Relaxed structures: ZnGeAs2

In ZnGeAs2, a fraction x of the Ge atoms was replaced by Si. Every composition used one cell of 16 atoms with 4 of these sites, and the atoms and the lattice relaxed.

Zn4SiGe3As8 (C2), relaxed in PBEsol (GPAW):
{"group": "C2", "cell": {"a": 7.961, "b": 11.204, "c": 7.996, "beta": 90.05}, "sites": [["As", "4c", 0.0011, 0.6282, 0.7436], ["As", "4c", 0.0025, 0.1183, 0.2503], ["As", "4c", 0.2406, 0.8737, 0.9999], ["As", "4c", 0.2485, 0.879, 0.4998], ["Ge", "2a", 0, 0.4929, 0], ["Ge", "4c", 0.2325, 0.2489, 0.7483], ["Si", "2b", 0, 0.4947, 0.5], ["Zn", "2a", 0, 0.0065, 0], ["Zn", "2b", 0, 0.0059, 0.5], ["Zn", "4c", 0.234, 0.2518, 0.2519]]}

Zn2SiGeAs4 (Ama2), relaxed in PBEsol (GPAW):
{"group": "Ama2", "cell": {"a": 7.957, "b": 7.941, "c": 11.134}, "sites": [["As", "4b", 0.25, 0.0021, 0.632], ["As", "4b", 0.25, 0.4932, 0.6228], ["As", "8c", 0.0056, 0.2398, 0.8724], ["Ge", "4a", 0, 0, 0.4924], ["Si", "4b", 0.25, 0.2635, 0.749], ["Zn", "4a", 0, 0, 0.0077], ["Zn", "4b", 0.25, 0.2328, 0.2515]]}

Zn4Si3GeAs8 (C2), relaxed in PBEsol (GPAW):
{"group": "C2", "cell": {"a": 7.913, "b": 11.078, "c": 7.94, "beta": 90.04}, "sites": [["As", "4c", 0.0033, 0.6299, 0.2562], ["As", "4c", 0.0055, 0.1219, 0.7497], ["As", "4c", 0.2393, 0.8712, 0.0058], ["As", "4c", 0.2473, 0.8764, 0.4942], ["Ge", "2a", 0, 0.4919, 0], ["Si", "2b", 0, 0.4938, 0.5], ["Si", "4c", 0.2345, 0.2491, 0.7481], ["Zn", "2a", 0, 0.0074, 0], ["Zn", "2b", 0, 0.0066, 0.5], ["Zn", "4c", 0.2336, 0.2516, 0.2515]]}

ZnSiAs2 (Ama2), relaxed in r2SCAN (VASP):
{"group": "Ama2", "cell": {"a": 7.924, "b": 7.911, "c": 11.043}, "sites": [["As", "4b", 0.25, 0.006, 0.6272], ["As", "4b", 0.25, 0.4947, 0.6221], ["As", "8c", 0.0072, 0.2482, 0.8755], ["Si", "4a", 0, 0, 0.4923], ["Si", "4b", 0.25, 0.2682, 0.7491], ["Zn", "4a", 0, 0, 0.0066], ["Zn", "4b", 0.25, 0.2346, 0.2517]]}

ZnSiAs2 (Ama2), relaxed in PBEsol (GPAW):
{"group": "Ama2", "cell": {"a": 7.916, "b": 7.887, "c": 11.028}, "sites": [["As", "4b", 0.25, 0.0044, 0.6281], ["As", "4b", 0.25, 0.4958, 0.6211], ["As", "8c", 0.0058, 0.2469, 0.8753], ["Si", "4a", 0, 0, 0.4932], ["Si", "4b", 0.25, 0.2676, 0.7492], ["Zn", "4a", 0, 0, 0.0061], ["Zn", "4b", 0.25, 0.2344, 0.2517]]}
